Relaxed structures: NbW3S8

In a sheet of NbW3S8, every S atom was replaced by O or Se. Each began in the structure of NbW3S8, and the atoms and the in-plane lattice relaxed within its symmetry.

A sheet of NbW3S8, relaxed in PBE (CP2K):
12
Lattice="0 -11.2302 0 3.2366 0 0 0 0 16.1546" pbc="T T F"
S 1.618 -10.223 6.502
S 0 -7.47 6.522
S 1.618 -4.712 6.526
S 0 -1.929 6.531
Nb 0 -11.196 8.079
W 1.618 -8.39 8.079
W 0 -5.629 8.079
W 1.618 -2.857 8.079
S 0 -7.47 9.636
S 1.618 -4.712 9.632
S 0 -1.929 9.627
S 1.618 -10.223 9.656

A sheet of NbW3O8, relaxed in PBEsol (GPAW):
12
Lattice="0 -9.8716 0 2.845 0 0 0 0 15.5605" pbc="T T F"
O 1.422 -8.99 6.577
O 0 -6.566 6.57
O 1.422 -4.137 6.573
O 0 -1.698 6.582
Nb 0 -9.846 7.78
W 1.422 -7.387 7.78
W 0 -4.947 7.78
W 1.422 -2.494 7.78
O 1.422 -8.99 8.983
O 0 -6.566 8.99
O 1.422 -4.137 8.987
O 0 -1.698 8.978

A sheet of NbW3O8, relaxed in PBE (CP2K):
12
Lattice="0 -9.9549 0 2.8675 0 0 0 0 15.5605" pbc="T T F"
O 1.434 -9.04 6.561
O 0 -6.617 6.567
O 1.434 -4.177 6.569
O 0 -1.736 6.575
Nb 0 -9.925 7.78
W 1.434 -7.445 7.78
W 0 -4.991 7.78
W 1.434 -2.524 7.78
O 1.434 -9.04 8.999
O 0 -6.617 8.994
O 1.434 -4.177 8.992
O 0 -1.736 8.985

A sheet of NbW3Se8, relaxed in PBEsol (GPAW):
12
Lattice="0 -11.4719 0 3.3072 0 0 0 0 16.3135" pbc="T T F"
Se 1.654 -10.463 6.461
Se 0 -7.636 6.488
Se 1.654 -4.809 6.488
Se 0 -1.951 6.5
Nb 0 -11.437 8.157
W 1.654 -8.576 8.157
W 0 -5.743 8.157
W 1.654 -2.918 8.157
Se 0 -7.636 9.826
Se 1.654 -4.809 9.826
Se 0 -1.951 9.813
Se 1.654 -10.463 9.852

A sheet of NbW3Se8, relaxed in PBE (CP2K):
12
Lattice="0 -11.6855 0 3.3701 0 0 0 0 16.3135" pbc="T T F"
Se 1.685 -10.648 6.454
Se 0 -7.776 6.485
Se 1.685 -4.901 6.486
Se 0 -1.998 6.495
Nb 0 -11.646 8.157
W 1.685 -8.733 8.157
W 0 -5.852 8.157
W 1.685 -2.975 8.157
Se 0 -7.776 9.828
Se 1.685 -4.901 9.827
Se 0 -1.998 9.819
Se 1.685 -10.648 9.859

A sheet of NbW3Se8, held on the lattice of NbW3S8, relaxed in PBEsol (GPAW):
12
Lattice="0 -11.0786 0 3.1955 0 0 0 0 16.1546" pbc="T T F"
Se 1.598 -10.116 6.328
Se 0 -7.376 6.37
Se 1.598 -4.637 6.362
Se 0 -1.874 6.374
Nb 0 -11.055 8.079
W 1.598 -8.288 8.079
W 0 -5.539 8.079
W 1.598 -2.815 8.079
Se 1.598 -10.116 9.831
Se 0 -7.376 9.788
Se 1.598 -4.637 9.796
Se 0 -1.874 9.784

A sheet of NbW3Se8, held on the lattice of NbW3S8, relaxed in PBE (CP2K):
12
Lattice="0 -11.23 0 3.2366 0 0 0 0 16.1546" pbc="T T F"
Se 1.618 -10.246 6.306
Se 0 -7.476 6.362
Se 1.618 -4.703 6.351
Se 0 -1.906 6.365
Nb 0 -11.196 8.079
W 1.618 -8.403 8.079
W 0 -5.614 8.079
W 1.618 -2.862 8.079
Se 0 -7.476 9.796
Se 1.618 -4.703 9.807
Se 0 -1.906 9.793
Se 1.618 -10.246 9.852
